Relaxed structures: Mg2PdAl

Films of Mg2PdAl were cut with (0001) or (11-20) faces. Each has the bulk's composition, and bare surfaces. Indices refer to the conventional cell of the ordered crystal (P63/mmc). The in-plane lattice was held at the bulk's, and all atoms relaxed.

The (11-20) surface of Mg2PdAl (P63/mmc), 10.9 Å film, relaxed in r2SCAN:
40
Lattice="8.6421 0 0 0 7.5992 0 0 0 21.7591" pbc="T T F"
Mg 0.623 1.347 6.362
Mg 3.698 1.347 6.362
Mg 4.944 6.252 6.362
Mg 8.019 6.252 6.362
Al 6.482 3.643 6.507
Al 2.161 3.956 6.507
Pd 6.482 1.172 6.633
Pd 2.161 6.428 6.633
Al 2.161 0.072 8.693
Mg 5.007 2.504 8.702
Mg 7.957 2.504 8.702
Pd 2.161 2.582 8.683
Pd 6.482 5.017 8.683
Mg 0.685 5.095 8.702
Mg 3.636 5.095 8.702
Al 6.482 7.527 8.693
Pd 6.482 1.236 10.88
Mg 0.706 1.272 10.88
Mg 3.615 1.272 10.88
Al 2.161 3.803 10.88
Al 6.482 3.796 10.88
Mg 5.027 6.327 10.88
Mg 7.936 6.327 10.88
Pd 2.161 6.363 10.88
Al 2.161 0.072 13.066
Mg 5.007 2.504 13.057
Mg 7.957 2.504 13.057
Pd 2.161 2.582 13.076
Pd 6.482 5.017 13.076
Mg 0.685 5.095 13.057
Mg 3.636 5.095 13.057
Al 6.482 7.527 13.066
Pd 6.482 1.172 15.126
Pd 2.161 6.428 15.126
Al 6.482 3.643 15.252
Al 2.161 3.956 15.252
Mg 0.623 1.347 15.397
Mg 3.698 1.347 15.397
Mg 4.944 6.252 15.397
Mg 8.019 6.252 15.397

The (11-20) surface of Mg2PdAl (P63/mmc), 10.9 Å film, relaxed in PBEsol:
40
Lattice="8.582 0 0 0 7.5856 0 0 0 21.7591" pbc="T T F"
Mg 0.614 1.344 6.351
Mg 3.677 1.344 6.351
Mg 4.905 6.242 6.351
Mg 7.968 6.242 6.351
Al 6.436 3.636 6.499
Al 2.145 3.95 6.499
Pd 6.436 1.164 6.635
Pd 2.145 6.421 6.635
Al 2.145 0.082 8.695
Mg 4.961 2.494 8.695
Mg 7.912 2.494 8.695
Pd 2.145 2.588 8.684
Pd 6.436 4.998 8.684
Mg 0.67 5.092 8.695
Mg 3.621 5.092 8.695
Al 6.436 7.504 8.695
Pd 6.436 1.226 10.88
Mg 0.69 1.276 10.88
Mg 3.601 1.276 10.88
Al 2.145 3.809 10.88
Al 6.436 3.777 10.88
Mg 4.981 6.31 10.88
Mg 7.892 6.31 10.88
Pd 2.145 6.36 10.88
Al 2.145 0.082 13.064
Mg 4.961 2.494 13.064
Mg 7.912 2.494 13.064
Pd 2.145 2.588 13.075
Pd 6.436 4.998 13.075
Mg 0.67 5.092 13.064
Mg 3.621 5.092 13.064
Al 6.436 7.504 13.064
Pd 6.436 1.164 15.124
Pd 2.145 6.421 15.124
Al 6.436 3.636 15.26
Al 2.145 3.95 15.26
Mg 0.614 1.344 15.408
Mg 3.677 1.344 15.408
Mg 4.905 6.242 15.408
Mg 7.968 6.242 15.408
